Relaxed structures: B5PAs4

In B5PAs4, every P atom was replaced by N or Sb. Each began in the structure of B5PAs4, and the atoms and the lattice relaxed within its symmetry.

B5PAs4 (R3m), relaxed in PBEsol (VASP):
{"group": "R3m", "cell": {"a": 3.343, "c": 40.948}, "sites": [["As", "3a", 0, 0, 0.2003], ["As", "3a", 0, 0, 0.3986], ["As", "3a", 0, 0, 0.6012], ["As", "3a", 0, 0, 0.7995], ["B", "3a", 0, 0, 0.048], ["B", "3a", 0, 0, 0.2508], ["B", "3a", 0, 0, 0.4491], ["B", "3a", 0, 0, 0.6521], ["B", "3a", 0, 0, 0.8499], ["P", "3a", 0, 0, 0.0004]]}

B5PAs4 (R3m), relaxed in r2SCAN-L (VASP):
{"group": "R3m", "cell": {"a": 3.355, "c": 41.101}, "sites": [["As", "3a", 0, 0, 0.2005], ["As", "3a", 0, 0, 0.3988], ["As", "3a", 0, 0, 0.6014], ["As", "3a", 0, 0, 0.7997], ["B", "3a", 0, 0, 0.15], ["B", "3a", 0, 0, 0.348], ["B", "3a", 0, 0, 0.5509], ["B", "3a", 0, 0, 0.7492], ["B", "3a", 0, 0, 0.952], ["P", "3a", 0, 0, 0.9995]]}

B5PAs4 (R3m), relaxed in SCAN (VASP):
{"group": "R3m", "cell": {"a": 3.344, "c": 40.956}, "sites": [["As", "3a", 0, 0, 0.2003], ["As", "3a", 0, 0, 0.3987], ["As", "3a", 0, 0, 0.6012], ["As", "3a", 0, 0, 0.7994], ["B", "3a", 0, 0, 0.048], ["B", "3a", 0, 0, 0.2507], ["B", "3a", 0, 0, 0.4491], ["B", "3a", 0, 0, 0.6521], ["B", "3a", 0, 0, 0.8499], ["P", "3a", 0, 0, 0.0006]]}

B5NAs4 (R3m), unstable to distortion according to a learned potential, relaxed in PBEsol (VASP):
{"group": "R3m", "cell": {"a": 3.262, "c": 39.609}, "sites": [["As", "3a", 0, 0, 0.202], ["As", "3a", 0, 0, 0.395], ["As", "3a", 0, 0, 0.6054], ["As", "3a", 0, 0, 0.7984], ["B", "3a", 0, 0, 0.1499], ["B", "3a", 0, 0, 0.3434], ["B", "3a", 0, 0, 0.5535], ["B", "3a", 0, 0, 0.7464], ["B", "3a", 0, 0, 0.9584], ["N", "3a", 0, 0, 0.9976]]}

B5NAs4 (R3m), unstable to distortion according to a learned potential, relaxed in r2SCAN-L (VASP):
{"group": "R3m", "cell": {"a": 3.28, "c": 39.708}, "sites": [["As", "3a", 0, 0, 0.2021], ["As", "3a", 0, 0, 0.395], ["As", "3a", 0, 0, 0.6055], ["As", "3a", 0, 0, 0.7985], ["B", "3a", 0, 0, 0.1499], ["B", "3a", 0, 0, 0.3436], ["B", "3a", 0, 0, 0.5535], ["B", "3a", 0, 0, 0.7463], ["B", "3a", 0, 0, 0.9582], ["N", "3a", 0, 0, 0.9974]]}

B5SbAs4 (R3m), relaxed in r2SCAN-L (VASP):
{"group": "R3m", "cell": {"a": 3.461, "c": 42.414}, "sites": [["As", "3a", 0, 0, 0.1994], ["As", "3a", 0, 0, 0.4027], ["As", "3a", 0, 0, 0.5977], ["As", "3a", 0, 0, 0.801], ["B", "3a", 0, 0, 0.0534], ["B", "3a", 0, 0, 0.2483], ["B", "3a", 0, 0, 0.4517], ["B", "3a", 0, 0, 0.6461], ["B", "3a", 0, 0, 0.85], ["Sb", "3a", 0, 0, 0.9996]]}

B5SbAs4 (R3m), relaxed in SCAN (VASP):
{"group": "R3m", "cell": {"a": 3.45, "c": 42.305}, "sites": [["As", "3a", 0, 0, 0.1989], ["As", "3a", 0, 0, 0.4024], ["As", "3a", 0, 0, 0.5972], ["As", "3a", 0, 0, 0.8007], ["B", "3a", 0, 0, 0.15], ["B", "3a", 0, 0, 0.3541], ["B", "3a", 0, 0, 0.5482], ["B", "3a", 0, 0, 0.7518], ["B", "3a", 0, 0, 0.9463], ["Sb", "3a", 0, 0, 0.0004]]}
